Y3Zr3Sb5As (Cm)

Y3Zr3Sb5As was modelled from YZrP2 (R-3m) by replacing P by Sb, then replacing 16.7% of the Sb by As in an ordered pattern.

How was it computed?
Structure relaxed by r2SCAN in a DFT program. Relaxed separately: the hybrid HSE12 and PBEsol.

Computing times, on virtual CPUs of a shared AMD EPYC server
Method | k-points | One run
r2SCAN | 6×6×5 | 1.7 min on 2 CPUs
PBEsol | 6×6×5 | 2.7 min on 1 CPU
HSE12 | 6×6×5 | 90 s on 12 CPUs
One run is the wall time to compute the 12-atom cell from scratch, at fixed geometry with those k-points, plus any analysis of its bands, orbitals and charges, which differs between methods.

HSE12 tends to make a metal's bands too wide and its moments too large, so a GGA is often nearer to measurement. HSE12 is a refit of the screened hybrid HSE06, with more exact exchange. The density of states is a broadened average over interpolated bands, and can be 20% or more from the value at the Fermi level itself.

Where are the atoms?
The crystal is monoclinic (Cm). Its primitive cell in extended XYZ format, in Å:
12
Lattice="6.2974 -3.6358 0.0019 6.287 3.6178 0.001 -2.0975 1.211 6.9127" pbc="T T T"
As -0.003 0.001 5.115
Sb 4.188 -0.026 5.076
Sb 8.403 0.004 5.077
Sb 6.264 1.122 1.829
Sb 4.173 -2.409 1.83
Sb 2.15 1.268 1.828
Y -2.021 1.167 6.889
Y 2.025 1.167 6.832
Y 6.289 1.281 6.833
Zr 1.952 -1.127 3.498
Zr 6.299 -1.379 3.527
Zr 4.333 2.488 3.527

What is known of its stability?
At 0 K, r2SCAN finds no imaginary vibration at the zone centre. Its r2SCAN energy of mixing from YZrSb2 and YZrAs2 in the R-3m structure is +11 meV/atom.

What does the calculation predict?
Formation energy (eV/atom): r2SCAN gives −1.130, PBEsol gives −0.986
Volume per atom (Å³): r2SCAN gives 26.29, HSE12 gives 25.88, PBEsol gives 25.30
Bulk modulus (GPa): PBEsol gives 84
Density of states within 0.4 eV of E_F (states/eV per atom): r2SCAN gives 0.47, HSE12 gives 0.39, PBEsol gives 0.48
Shear modulus (GPa): PBEsol gives 42

It has no band gap in r2SCAN, and the states at the Fermi level are mainly Zr d. It has none in HSE12 either.